Relaxed structures: Ba3CrN3

Films of Ba3CrN3 with (0001) faces were cut to different thicknesses. Each has the bulk's composition, and bare surfaces. The in-plane lattice was held at the bulk's, and all atoms relaxed.

Ba3CrN3 (P63/m), relaxed in r2SCAN:
{"group": "P6_3/m", "cell": {"a": 8.342, "c": 5.443}, "sites": [["Ba", "6h", 0.0793, 0.7177, 0.75], ["Cr", "2c", "1/3", "2/3", 0.25], ["N", "6h", 0.1354, 0.6802, 0.25]]}

Ba3CrN3 (P63/m), relaxed in PBEsol:
{"group": "P6_3/m", "cell": {"a": 8.18, "c": 5.4}, "sites": [["Ba", "6h", 0.0838, 0.7217, 0.75], ["Cr", "2c", "1/3", "2/3", 0.25], ["N", "6h", 0.1318, 0.6807, 0.25]]}

Ba3CrN3 (P63/m), relaxed in r2SCAN+rVV10:
{"group": "P6_3/m", "cell": {"a": 8.22, "c": 5.452}, "sites": [["Ba", "6h", 0.0843, 0.7234, 0.75], ["Cr", "2c", "1/3", "2/3", 0.25], ["N", "6h", 0.1326, 0.6806, 0.25]]}

The (0001) surface of Ba3CrN3 (P63/m), 5.4 Å film, relaxed in r2SCAN:
14
Lattice="8.3423 0 0 -4.1712 7.2247 0 0 0 15.7001" pbc="T T F"
Ba 0.963 2.542 6.443
Ba -2.451 5.119 6.443
Ba 1.488 6.788 6.443
N 3.228 0.983 6.744
N 5.877 2.304 6.744
N 3.409 3.938 6.744
Cr 4.171 2.408 6.819
Cr 0 4.816 8.881
N 0.762 3.287 8.956
N -1.706 4.921 8.956
N 0.944 6.241 8.956
Ba 2.683 0.437 9.258
Ba 6.622 2.105 9.258
Ba 3.208 4.682 9.258

The (0001) surface of Ba3CrN3 (P63/m), 5.4 Å film, relaxed in PBEsol:
14
Lattice="8.1803 0 0 -4.0902 7.0844 0 0 0 15.7001" pbc="T T F"
Ba 0.883 2.496 6.462
Ba -2.371 5.071 6.462
Ba 1.487 6.602 6.462
N 3.148 0.936 6.734
N 5.796 2.258 6.734
N 3.327 3.89 6.734
Cr 4.09 2.361 6.803
Cr 0 4.723 8.898
N 0.763 3.194 8.966
N -1.705 4.827 8.966
N 0.942 6.148 8.966
Ba 2.603 0.483 9.238
Ba 6.461 2.013 9.238
Ba 3.207 4.589 9.238

The (0001) surface of Ba3CrN3 (P63/m), 5.4 Å film, relaxed in r2SCAN+rVV10:
14
Lattice="8.2201 0 0 -4.11 7.1188 0 0 0 15.7001" pbc="T T F"
Ba 0.884 2.509 6.445
Ba -2.38 5.099 6.445
Ba 1.496 6.63 6.445
N 3.159 0.949 6.722
N 5.819 2.261 6.722
N 3.352 3.909 6.722
Cr 4.11 2.373 6.765
Cr 0 4.746 8.935
N 0.758 3.21 8.978
N -1.709 4.858 8.978
N 0.951 6.17 8.978
Ba 2.614 0.489 9.255
Ba 6.49 2.02 9.255
Ba 3.226 4.61 9.255

The (0001) surface of Ba3CrN3 (P63/m), 8.1 Å film, relaxed in r2SCAN:
21
Lattice="8.3423 0 0 -4.1712 7.2247 0 0 0 18.4002" pbc="T T F"
Ba 0.937 2.547 6.501
Ba -2.434 5.14 6.501
Ba 1.497 6.762 6.501
N 3.263 0.953 6.565
N 5.886 2.349 6.565
Cr 4.171 2.408 6.561
N 3.365 3.922 6.565
Ba 2.719 0.579 9.2
Ba 6.482 2.065 9.2
N 0.754 3.278 9.2
Ba 3.313 4.581 9.2
Cr 0 4.816 9.2
N -1.71 4.932 9.2
N 0.955 6.239 9.2
N 3.263 0.953 11.835
N 5.886 2.349 11.835
Cr 4.171 2.408 11.839
N 3.365 3.922 11.835
Ba 0.937 2.547 11.9
Ba -2.434 5.14 11.9
Ba 1.497 6.762 11.9

The (0001) surface of Ba3CrN3 (P63/m), 8.1 Å film, relaxed in PBEsol:
21
Lattice="8.1803 0 0 -4.0902 7.0844 0 0 0 18.4002" pbc="T T F"
Ba 0.859 2.494 6.535
Ba -2.359 5.093 6.535
Ba 1.501 6.581 6.535
N 3.188 0.905 6.577
N 5.802 2.308 6.577
Cr 4.09 2.361 6.578
N 3.28 3.871 6.577
Ba 2.651 0.603 9.2
Ba 6.333 1.994 9.2
N 0.751 3.185 9.2
Ba 3.287 4.487 9.2
Cr 0 4.723 9.2
N -1.707 4.841 9.2
N 0.956 6.142 9.2
N 3.188 0.905 11.823
N 5.802 2.308 11.823
Cr 4.09 2.361 11.822
N 3.28 3.871 11.823
Ba 0.859 2.494 11.866
Ba -2.359 5.093 11.866
Ba 1.501 6.581 11.866

The (0001) surface of Ba3CrN3 (P63/m), 8.1 Å film, relaxed in r2SCAN+rVV10:
21
Lattice="8.2201 0 0 -4.11 7.1188 0 0 0 18.4002" pbc="T T F"
Cr 4.11 2.373 6.535
Ba 0.861 2.5 6.492
Ba -2.375 5.123 6.492
Ba 1.514 6.614 6.492
N 3.202 0.916 6.555
N 5.826 2.315 6.555
N 3.302 3.888 6.555
Ba 2.66 0.607 9.2
Ba 6.364 2 9.2
N 0.745 3.204 9.2
Ba 3.306 4.511 9.2
Cr 0 4.746 9.2
N -1.708 4.872 9.2
N 0.963 6.162 9.2
N 3.202 0.916 11.845
N 5.826 2.315 11.845
N 3.302 3.888 11.845
Cr 4.11 2.373 11.865
Ba 0.861 2.5 11.909
Ba -2.375 5.123 11.909
Ba 1.514 6.614 11.909

The (0001) surface of Ba3CrN3 (P63/m), 10.8 Å film, relaxed in r2SCAN:
28
Lattice="8.3423 0 0 -4.1712 7.2247 0 0 0 21.1004" pbc="T T F"
Ba 0.93 2.538 6.459
Ba -2.439 5.15 6.459
Ba 1.508 6.761 6.459
N 3.248 0.966 6.619
N 5.882 2.33 6.619
N 3.384 3.929 6.619
Cr 4.171 2.408 6.652
N 0.759 3.283 9.087
Cr 0 4.816 9.059
N -1.707 4.926 9.087
N 0.948 6.241 9.087
Ba 2.708 0.567 9.215
Ba 6.498 2.061 9.215
Ba 3.308 4.597 9.215
Ba 0.863 2.628 11.886
Ba -2.327 5.163 11.886
Ba 1.464 6.658 11.886
N 3.223 0.984 12.014
N 5.879 2.299 12.014
Cr 4.171 2.408 12.042
N 3.412 3.942 12.014
Cr 0 4.816 14.448
N 0.788 3.296 14.481
N -1.71 4.895 14.481
N 0.923 6.259 14.481
Ba 2.663 0.463 14.641
Ba 6.61 2.075 14.641
Ba 3.241 4.687 14.641

The (0001) surface of Ba3CrN3 (P63/m), 10.8 Å film, relaxed in PBEsol:
28
Lattice="8.1803 0 0 -4.0902 7.0844 0 0 0 21.1004" pbc="T T F"
Ba 0.857 2.49 6.497
Ba -2.362 5.097 6.497
Ba 1.505 6.581 6.497
N 3.168 0.921 6.64
N 5.798 2.283 6.64
N 3.304 3.88 6.64
Cr 4.09 2.361 6.68
N 0.758 3.192 9.093
Cr 0 4.723 9.073
N -1.705 4.832 9.093
N 0.947 6.145 9.093
Ba 2.637 0.59 9.228
Ba 6.351 1.988 9.228
Ba 3.283 4.506 9.228
Ba 0.807 2.579 11.873
Ba -2.26 5.096 11.873
Ba 1.453 6.494 11.873
N 3.143 0.939 12.007
N 5.795 2.252 12.007
Cr 4.09 2.361 12.027
N 3.332 3.893 12.007
Cr 0 4.723 14.42
N 0.786 3.205 14.461
N -1.708 4.801 14.461
N 0.922 6.163 14.461
Ba 2.585 0.503 14.603
Ba 6.452 1.987 14.603
Ba 3.233 4.594 14.603

The (0001) surface of Ba3CrN3 (P63/m), 10.8 Å film, relaxed in r2SCAN+rVV10:
28
Lattice="8.2201 0 0 -4.11 7.1188 0 0 0 21.1004" pbc="T T F"
Ba 0.857 2.495 6.446
Ba -2.377 5.129 6.446
Ba 1.521 6.613 6.446
N 3.184 0.93 6.601
N 5.822 2.292 6.601
Cr 4.11 2.373 6.62
N 3.324 3.896 6.601
N 0.754 3.211 9.088
Cr 0 4.746 9.066
N -1.707 4.861 9.088
N 0.953 6.166 9.088
Ba 2.644 0.596 9.21
Ba 6.382 1.992 9.21
Ba 3.304 4.531 9.21
Ba 0.806 2.587 11.89
Ba -2.272 5.127 11.89
Ba 1.466 6.523 11.89
N 3.157 0.952 12.012
N 5.817 2.258 12.012
Cr 4.11 2.373 12.034
N 3.356 3.908 12.012
N 0.786 3.223 14.499
Cr 0 4.746 14.481
N -1.712 4.826 14.499
N 0.926 6.188 14.499
Ba 2.589 0.506 14.654
Ba 6.487 1.99 14.654
Ba 3.253 4.624 14.654

The (0001) surface of Ba3CrN3 (P63/m), 13.5 Å film, relaxed in r2SCAN:
35
Lattice="8.3423 0 0 -4.1712 7.2247 0 0 0 23.8005" pbc="T T F"
Ba 0.934 2.548 6.448
Ba -2.431 5.142 6.448
Ba 1.498 6.759 6.448
N 3.252 0.963 6.582
N 5.883 2.335 6.582
Cr 4.171 2.408 6.605
N 3.379 3.927 6.582
N 0.757 3.281 9.119
Cr 0 4.816 9.118
N -1.708 4.929 9.119
N 0.951 6.24 9.119
Ba 2.694 0.571 9.182
Ba 6.501 2.048 9.182
Ba 3.318 4.606 9.182
N 3.243 0.972 11.9
N 5.879 2.322 11.9
Cr 4.171 2.408 11.9
Ba 0.858 2.63 11.9
N 3.392 3.93 11.9
Ba -2.322 5.166 11.9
Ba 1.464 6.653 11.9
Ba 2.694 0.571 14.618
Ba 6.501 2.048 14.618
Ba 3.318 4.606 14.618
N 0.757 3.281 14.681
Cr 0 4.816 14.683
N -1.708 4.929 14.681
N 0.951 6.24 14.681
N 3.252 0.963 17.219
N 5.883 2.335 17.219
Cr 4.171 2.408 17.195
N 3.379 3.927 17.219
Ba 0.934 2.548 17.352
Ba -2.431 5.142 17.352
Ba 1.498 6.759 17.352

The (0001) surface of Ba3CrN3 (P63/m), 13.5 Å film, relaxed in PBEsol:
35
Lattice="8.1803 0 0 -4.0902 7.0844 0 0 0 23.8005" pbc="T T F"
Ba 0.857 2.498 6.502
Ba -2.356 5.093 6.502
Ba 1.499 6.578 6.502
N 3.175 0.916 6.611
N 5.799 2.291 6.611
Cr 4.09 2.361 6.642
N 3.297 3.877 6.611
N 0.755 3.189 9.136
Cr 0 4.723 9.141
N -1.706 4.836 9.136
N 0.951 6.144 9.136
Ba 2.624 0.593 9.204
Ba 6.355 1.976 9.204
Ba 3.292 4.515 9.204
N 3.163 0.928 11.9
N 5.796 2.275 11.9
Cr 4.09 2.361 11.9
Ba 0.805 2.58 11.9
N 3.312 3.881 11.9
Ba -2.258 5.097 11.9
Ba 1.454 6.492 11.9
Ba 2.624 0.593 14.597
Ba 6.355 1.976 14.597
Ba 3.292 4.515 14.597
N 0.755 3.189 14.664
Cr 0 4.723 14.66
N -1.706 4.836 14.664
N 0.951 6.144 14.664
N 3.175 0.916 17.189
N 5.799 2.291 17.189
Cr 4.09 2.361 17.158
N 3.297 3.877 17.189
Ba 0.857 2.498 17.299
Ba -2.356 5.093 17.299
Ba 1.499 6.578 17.299

The (0001) surface of Ba3CrN3 (P63/m), 13.5 Å film, relaxed in r2SCAN+rVV10:
35
Lattice="8.2201 0 0 -4.11 7.1188 0 0 0 23.8005" pbc="T T F"
Ba 0.859 2.503 6.434
Ba -2.372 5.123 6.434
Ba 1.513 6.612 6.434
N 3.189 0.926 6.563
N 5.823 2.299 6.563
Cr 4.11 2.373 6.571
N 3.317 3.894 6.563
N 0.75 3.208 9.115
Cr 0 4.746 9.114
N -1.707 4.865 9.115
N 0.957 6.164 9.115
Ba 2.632 0.599 9.175
Ba 6.385 1.98 9.175
Ba 3.312 4.54 9.175
N 3.182 0.937 11.9
N 5.817 2.287 11.9
Cr 4.11 2.373 11.9
Ba 0.8 2.583 11.9
N 3.331 3.895 11.9
Ba -2.273 5.134 11.9
Ba 1.473 6.52 11.9
Ba 2.632 0.599 14.626
Ba 6.385 1.98 14.626
Ba 3.312 4.54 14.626
N 0.75 3.208 14.685
Cr 0 4.746 14.686
N -1.707 4.865 14.685
N 0.957 6.164 14.685
N 3.189 0.926 17.238
N 5.823 2.299 17.238
Cr 4.11 2.373 17.23
N 3.317 3.894 17.238
Ba 0.859 2.503 17.367
Ba -2.372 5.123 17.367
Ba 1.513 6.612 17.367
